Computed properties of Gd5ScTeO12 (P1)

This crystal was modelled from Y6TeO12 (R-3) by replacing Y by Gd, then replacing 16.7% of the Gd by Sc in an ordered pattern.

Method
PBEsol: plane-wave DFT, gave the structure
HSE06: hybrid DFT, relaxed for itself

Computing times, on virtual CPUs of a shared AMD EPYC server
Method | k-points | One run
PBEsol | 3×3×3 | 3.1 min on 1 CPU
r2SCAN | 3×3×3 | 94 s on 2 CPUs
HSE06 | 3×3×3 | 2.8 min on 4 CPUs
HISS | 3×3×3 | 2.7 min on 4 CPUs
One run is the wall time to compute the 19-atom cell from scratch, at fixed geometry with those k-points, plus any analysis of its bands, orbitals and charges, which differs between methods. Semilocal runs correct the energies, forces and stresses of HSE06 and HISS for a coarse k-mesh, and a single run's time leaves them out.

Spin-orbit coupling is left out of the properties listed below, though the crystal holds Te. PBEsol: Without U the 4f levels lie too near the Fermi level. HSE06: An open 4f shell can settle in one of several states, which need not be the lowest. The HSE06 k-mesh is coarse, which can put its gap about 0.05 eV off. Bulk Gd5ScTeO12 was computed with parallel spins. At its relaxed geometry under PBEsol, the lower of two antiparallel starts ends within 15 meV per magnetic atom, so the true order is left open.

Properties
Property | PBEsol | HSE06
Band gap (eV) | 2.37 | 4.66
Formation energy (eV/atom) | −3.122 | −3.126
Spin moment per atom (μB) | 1.84 | 1.84
Volume per atom (Å³) | 13.54 | 13.77

In PBEsol the valence edge is mainly O p and Gd f.

Stability
At 0 K, PBEsol finds no imaginary vibration at the zone centre. Its PBEsol energy of mixing from Gd6TeO12 and Sc6TeO12 in the R-3 structure is +11 meV/atom.

Structure
The crystal is triclinic (P1). Its primitive cell in POSCAR format:
Gd5ScTeO12
1.0
4.9238 2.798 3.1517
-4.926 2.8568 3.102
0.0498 -5.5837 3.0627
O Sc Gd Te
12 1 5 1
Direct
0.56 0.8145 0.3944
0.4349 0.1778 0.5938
0.8244 0.4094 0.5603
0.186 0.5902 0.4195
0.3993 0.5707 0.8411
0.5768 0.434 0.1807
0.0816 0.3015 0.9788
0.9117 0.7076 0.0231
0.2923 0.955 0.07
0.7074 0.0432 0.9294
0.9647 0.0663 0.3016
0.0357 0.9352 0.6988
0.3366 0.6004 0.1572
0.6842 0.3945 0.855
0.6069 0.1384 0.306
0.3892 0.8549 0.69
0.144 0.3149 0.6143
0.8614 0.6889 0.3842
0.0028 0.0026 0.0019